Relaxed structures: In2GaTe2Se

Films of In2GaTe2Se with (100) faces were cut to different thicknesses. Each has the bulk's composition, and bare surfaces. The in-plane lattice was held at the bulk's, and all atoms relaxed.

In2GaTe2Se (I4mm), relaxed in PBEsol:
{"group": "I4mm", "cell": {"a": 4.208, "c": 17.742}, "sites": [["Ga", "2a", 0, 0, 0.3253], ["In", "2a", 0, 0, 0.0086], ["In", "2a", 0, 0, 0.6675], ["Se", "2a", 0, 0, 0.1687], ["Te", "2a", 0, 0, 0.4962], ["Te", "2a", 0, 0, 0.8336]]}

In2GaTe2Se (I4mm), relaxed in r2SCAN+D4:
{"group": "I4mm", "cell": {"a": 4.253, "c": 17.698}, "sites": [["Ga", "2a", 0, 0, 0.3254], ["In", "2a", 0, 0, 0.0073], ["In", "2a", 0, 0, 0.6679], ["Se", "2a", 0, 0, 0.1681], ["Te", "2a", 0, 0, 0.4983], ["Te", "2a", 0, 0, 0.833]]}

The (100) surface of In2GaTe2Se (I4mm), 4.2 Å film, relaxed in r2SCAN:
12
Lattice="17.7702 0 0 0 4.2774 0 0 0 15.1051" pbc="T T F"
Te 5.641 2.139 5.349
In 8.706 2.139 6.118
Se 12.912 2.139 6.592
Te 17.172 2.139 6.907
Ga 5.908 0 7.016
In 2.972 2.139 7.021
In 11.857 0 8.084
Ga 14.793 2.139 8.089
Te 8.287 0 8.198
Se 4.027 0 8.513
In 17.591 0 8.987
Te 14.526 0 9.756

The (100) surface of In2GaTe2Se (I4mm), 4.2 Å film, relaxed in PBEsol:
12
Lattice="17.7298 0 0 0 4.2095 0 0 0 15.1051" pbc="T T F"
Te 5.535 2.105 5.45
In 8.6 2.105 6.038
Se 12.931 2.105 6.435
Te 17.251 2.105 6.95
Ga 5.914 0 7.118
In 2.958 2.105 7.21
In 11.823 0 7.895
Ga 14.779 2.105 7.987
Te 8.386 0 8.155
Se 4.066 0 8.67
In 17.465 0 9.067
Te 14.4 0 9.656

The (100) surface of In2GaTe2Se (I4mm), 4.2 Å film, relaxed in r2SCAN+D4:
12
Lattice="17.6957 0 0 0 4.2536 0 0 0 15.1051" pbc="T T F"
Te 5.604 2.127 5.379
In 8.734 2.127 6.126
Se 12.82 2.127 6.581
Te 17.113 2.127 6.872
Ga 5.882 0 7.047
In 2.934 2.127 7.021
In 11.782 0 8.084
Ga 14.73 2.127 8.058
Te 8.266 0 8.233
Se 3.972 0 8.525
In 17.582 0 8.979
Te 14.452 0 9.726

The (100) surface of In2GaTe2Se (I4mm), 6.3 Å film, relaxed in r2SCAN:
18
Lattice="17.7702 0 0 0 4.2774 0 0 0 17.2102" pbc="T T F"
In 9.041 2.139 6.247
Te 0.263 2.139 6.405
Te 5.676 2.139 6.493
Ga 14.604 2.139 6.596
In 2.976 2.139 6.777
Se 11.96 2.139 6.793
In 0.112 0 8.605
Se 2.975 0 8.605
Ga 5.77 0 8.605
Te 8.719 0 8.605
In 11.7 0 8.605
Te 14.962 0 8.605
In 2.976 2.139 10.433
Se 11.96 2.139 10.417
Ga 14.604 2.139 10.614
Te 5.676 2.139 10.717
Te 0.263 2.139 10.805
In 9.041 2.139 10.963

The (100) surface of In2GaTe2Se (I4mm), 6.3 Å film, relaxed in PBEsol:
18
Lattice="17.7298 0 0 0 4.2095 0 0 0 17.2102" pbc="T T F"
In 9.021 2.105 6.301
Te 0.212 2.105 6.423
Te 5.689 2.105 6.545
Ga 14.597 2.105 6.652
In 2.954 2.105 6.764
Se 11.95 2.105 6.79
In 0.12 0 8.605
Se 2.984 0 8.605
Ga 5.744 0 8.605
Te 8.668 0 8.605
In 11.68 0 8.605
Te 14.932 0 8.605
In 2.954 2.105 10.446
Se 11.95 2.105 10.42
Ga 14.597 2.105 10.558
Te 5.689 2.105 10.666
Te 0.212 2.105 10.788
In 9.021 2.105 10.91

The (100) surface of In2GaTe2Se (I4mm), 6.3 Å film, relaxed in r2SCAN+D4:
18
Lattice="17.6957 0 0 0 4.2536 0 0 0 17.2102" pbc="T T F"
In 9.037 2.127 6.177
Te 0.234 2.127 6.397
Te 5.635 2.127 6.508
Ga 14.572 2.127 6.591
In 2.941 2.127 6.77
Se 11.936 2.127 6.794
In 0.098 0 8.605
Se 2.947 0 8.605
Ga 5.745 0 8.605
Te 8.675 0 8.605
In 11.65 0 8.605
Te 14.892 0 8.605
In 2.941 2.127 10.44
Se 11.936 2.127 10.416
Ga 14.572 2.127 10.619
Te 5.635 2.127 10.702
Te 0.234 2.127 10.814
In 9.037 2.127 11.034

The (100) surface of In2GaTe2Se (I4mm), 8.4 Å film, relaxed in r2SCAN:
24
Lattice="17.7702 0 0 0 4.2774 0 0 0 19.3153" pbc="T T F"
Te 5.873 2.139 5.852
In 2.708 2.139 6.127
In 9.087 2.139 6.222
Te 17.062 2.139 6.397
Se 12.525 2.139 6.921
Ga 5.488 0 7.561
Ga 14.81 2.139 7.736
Se 2.92 0 8.262
In 0.135 0 8.351
Te 9.153 0 8.584
In 11.997 0 8.618
Te 14.865 0 9.383
Te 5.98 2.139 9.932
Te 0.268 2.139 10.731
In 3.112 2.139 10.697
In 9.02 2.139 10.965
Se 11.805 2.139 11.053
Ga 5.925 0 11.58
Ga 14.373 2.139 11.754
Se 3.639 0 12.394
Te 8.176 0 12.918
In 0.201 0 13.093
In 11.593 0 13.189
Te 14.758 0 13.463

The (100) surface of In2GaTe2Se (I4mm), 8.4 Å film, relaxed in PBEsol:
24
Lattice="17.7298 0 0 0 4.2095 0 0 0 19.3153" pbc="T T F"
Te 5.85 2.105 5.942
In 2.721 2.105 6.304
In 9.035 2.105 6.297
Te 17.085 2.105 6.379
Se 12.455 2.105 6.892
Ga 5.535 0 7.693
Ga 14.774 2.105 7.666
In 0.122 0 8.365
Se 2.927 0 8.392
Te 9.081 0 8.616
In 11.948 0 8.621
Te 14.847 0 9.352
Te 5.982 2.105 9.963
Te 0.216 2.105 10.699
In 3.083 2.105 10.694
Se 11.792 2.105 10.923
In 8.987 2.105 10.95
Ga 5.909 0 11.649
Ga 14.4 2.105 11.623
Se 3.59 0 12.423
Te 8.22 0 12.936
In 0.17 0 13.018
In 11.586 0 13.011
Te 14.715 0 13.373

The (100) surface of In2GaTe2Se (I4mm), 8.4 Å film, relaxed in r2SCAN+D4:
24
Lattice="17.6957 0 0 0 4.2536 0 0 0 19.3153" pbc="T T F"
Te 5.879 2.127 5.834
In 2.715 2.127 6.035
In 9.089 2.127 6.22
Te 16.951 2.127 6.41
Se 12.446 2.127 6.987
Ga 5.499 0 7.557
Ga 14.728 2.127 7.779
In 0.131 0 8.348
Se 2.904 0 8.252
Te 9.093 0 8.612
In 11.933 0 8.71
Te 14.805 0 9.426
Te 5.958 2.127 9.89
In 3.086 2.127 10.605
Te 0.246 2.127 10.704
In 8.979 2.127 10.967
Se 11.752 2.127 11.064
Ga 5.88 0 11.536
Ga 14.347 2.127 11.758
Se 3.598 0 12.328
Te 8.103 0 12.905
In 0.241 0 13.095
In 11.563 0 13.281
Te 14.727 0 13.481
